Relaxed structures: Al2Te2S3

In Al2Te2S3, a fraction x of the Te atoms was replaced by Se. Every composition used one cell of 7 atoms with 2 of these sites, and the atoms and the lattice relaxed.

Al2Te2S3 (C2/m), relaxed in r2SCAN+D3(BJ) (VASP):
{"group": "C2/m", "cell": {"a": 13.428, "b": 3.755, "c": 8.83, "beta": 125.96}, "sites": [["Al", "4i", 0.1394, 0.5, 0.4183], ["S", "2a", 0, 0, 0], ["S", "4i", 0.1985, 0, 0.6056], ["Te", "4i", 0.0822, 0.5, 0.8723]]}

Al2Te2S3 (C2/m), relaxed in rev-vdW-DF2 (VASP):
{"group": "C2/m", "cell": {"a": 13.393, "b": 3.773, "c": 8.761, "beta": 125.9}, "sites": [["Al", "4i", 0.1374, 0.5, 0.4166], ["S", "2a", 0, 0, 0], ["S", "4i", 0.199, 0, 0.609], ["Te", "4i", 0.0874, 0.5, 0.8763]]}

Al2Te2S3 (C2/m), relaxed in HSE06+D3(BJ) (VASP):
{"group": "C2/m", "cell": {"a": 13.04, "b": 3.689, "c": 8.557, "beta": 125.5}, "sites": [["Al", "4i", 0.1368, 0.5, 0.4169], ["S", "2a", 0, 0, 0], ["S", "4i", 0.1983, 0, 0.6118], ["Te", "4i", 0.0886, 0.5, 0.8772]]}

Al2TeSeS3 (Cm), unstable to distortion according to a learned potential, relaxed in rev-vdW-DF2 (VASP):
{"group": "Cm", "cell": {"a": 12.768, "b": 3.708, "c": 8.767, "beta": 125.98}, "sites": [["Al", "2a", 0.1357, 0.5, 0.4114], ["Al", "2a", 0.3738, 0, 0.6036], ["S", "2a", 0.1905, 0, 0.6033], ["S", "2a", 0.3156, 0.5, 0.4071], ["S", "2a", 0.4966, 0.5, 0.9905], ["Se", "2a", 0.085, 0.5, 0.8786], ["Te", "2a", 0.4028, 0, 0.1056]]}

Al2TeSeS3 (Cm), unstable to distortion according to a learned potential, relaxed in HSE06+D3(BJ) (VASP):
{"group": "Cm", "cell": {"a": 12.463, "b": 3.63, "c": 8.569, "beta": 125.55}, "sites": [["Al", "2a", 0.1259, 0.5, 0.3969], ["Al", "2a", 0.3645, 0, 0.5876], ["S", "2a", 0.0035, 0, 0.0097], ["S", "2a", 0.184, 0, 0.5957], ["S", "2a", 0.3103, 0.5, 0.3939], ["Se", "2a", 0.4148, 0, 0.1215], ["Te", "2a", 0.0971, 0.5, 0.8947]]}

Al2Se2S3 (C2/m), unstable to distortion according to a learned potential, relaxed in rev-vdW-DF2 (VASP):
{"group": "C2/m", "cell": {"a": 12.441, "b": 3.645, "c": 8.61, "beta": 126.31}, "sites": [["Al", "4i", 0.1271, 0.5, 0.3953], ["S", "2a", 0, 0, 0], ["S", "4i", 0.1819, 0, 0.5953], ["Se", "4i", 0.0905, 0.5, 0.8922]]}

Al2Se2S3 (C2/m), unstable to distortion according to a learned potential, relaxed in HSE06+D3(BJ) (VASP):
{"group": "C2/m", "cell": {"a": 12.195, "b": 3.569, "c": 8.426, "beta": 125.94}, "sites": [["Al", "4i", 0.1273, 0.5, 0.3958], ["S", "2a", 0, 0, 0], ["S", "4i", 0.1817, 0, 0.5981], ["Se", "4i", 0.0896, 0.5, 0.8921]]}
